Relaxed structures: MgGeN2

In MgGeN2, every Ge atom was replaced by Si or Sn. Each began in the structure of MgGeN2, and the atoms and the lattice relaxed within its symmetry.

MgGeN2 (Cm), relaxed in vdW-DF2 (VASP):
{"group": "Cm", "cell": {"a": 10.834, "b": 3.246, "c": 5.832, "beta": 98.71}, "sites": [["Ge", "2a", 0.2456, 0.5, 0.265], ["Ge", "2a", 0.4963, 0, 0.5173], ["Mg", "2a", 0.2503, 0, 0.7544], ["Mg", "2a", 0.4996, 0.5, 0.9983], ["N", "2a", 0.1751, 0.5, 0.5479], ["N", "2a", 0.1973, 0, 0.0892], ["N", "2a", 0.4305, 0.5, 0.3279], ["N", "2a", 0.4418, 0, 0.7999]]}

MgSiN2 (Cm), relaxed in vdW-DF2 (VASP):
{"group": "Cm", "cell": {"a": 10.294, "b": 3.074, "c": 5.686, "beta": 98.28}, "sites": [["Mg", "2a", 0.0005, 0, 0.0048], ["Mg", "2a", 0.2473, 0, 0.7507], ["N", "2a", 0.1663, 0.5, 0.5223], ["N", "2a", 0.2074, 0, 0.1079], ["N", "2a", 0.4258, 0.5, 0.3456], ["N", "2a", 0.4471, 0, 0.7855], ["Si", "2a", 0.2472, 0.5, 0.2686], ["Si", "2a", 0.4949, 0, 0.5144]]}

MgSnN2 (Cm), relaxed in vdW-DF2 (VASP):
{"group": "Cm", "cell": {"a": 11.556, "b": 3.491, "c": 6.049, "beta": 100.15}, "sites": [["Mg", "2a", 0.2536, 0, 0.7574], ["Mg", "2a", 0.4958, 0.5, 0.9954], ["N", "2a", 0.1852, 0, 0.0627], ["N", "2a", 0.1868, 0.5, 0.57], ["N", "2a", 0.4355, 0.5, 0.3147], ["N", "2a", 0.4366, 0, 0.8231], ["Sn", "2a", 0.2434, 0.5, 0.2526], ["Sn", "2a", 0.4996, 0, 0.524]]}

MgSnN2 (Cm), held on the lattice of MgGeN2, relaxed in r2SCAN (our DFT code):
{"group": "Cm", "cell": {"a": 10.547, "b": 3.149, "c": 5.738, "beta": 98.56}, "sites": [["Mg", "2a", 0.2515, 0, 0.7561], ["Mg", "2a", 0.4954, 0.5, 0.002], ["N", "2a", 0.184, 0, 0.0562], ["N", "2a", 0.1891, 0.5, 0.5647], ["N", "2a", 0.4353, 0, 0.8279], ["N", "2a", 0.4381, 0.5, 0.3163], ["Sn", "2a", 0.244, 0.5, 0.2482], ["Sn", "2a", 0.4991, 0, 0.5285]]}

MgSnN2 (Cm), held on the lattice of MgGeN2, relaxed in PBEsol (our DFT code):
{"group": "Cm", "cell": {"a": 10.559, "b": 3.15, "c": 5.754, "beta": 98.51}, "sites": [["Mg", "2a", 0.2514, 0, 0.7562], ["Mg", "2a", 0.4956, 0.5, 0.0018], ["N", "2a", 0.1842, 0, 0.0564], ["N", "2a", 0.189, 0.5, 0.565], ["N", "2a", 0.4353, 0, 0.8276], ["N", "2a", 0.4382, 0.5, 0.3157], ["Sn", "2a", 0.244, 0.5, 0.249], ["Sn", "2a", 0.4989, 0, 0.5281]]}

MgSnN2 (Cm), held on the lattice of MgGeN2, relaxed in vdW-DF2 (VASP):
{"group": "Cm", "cell": {"a": 10.834, "b": 3.246, "c": 5.832, "beta": 98.71}, "sites": [["Mg", "2a", 0.2523, 0, 0.756], ["Mg", "2a", 0.4953, 0.5, 0.0001], ["N", "2a", 0.1827, 0, 0.0542], ["N", "2a", 0.19, 0.5, 0.5687], ["N", "2a", 0.4347, 0, 0.8304], ["N", "2a", 0.4382, 0.5, 0.3142], ["Sn", "2a", 0.2437, 0.5, 0.2473], ["Sn", "2a", 0.4996, 0, 0.529]]}
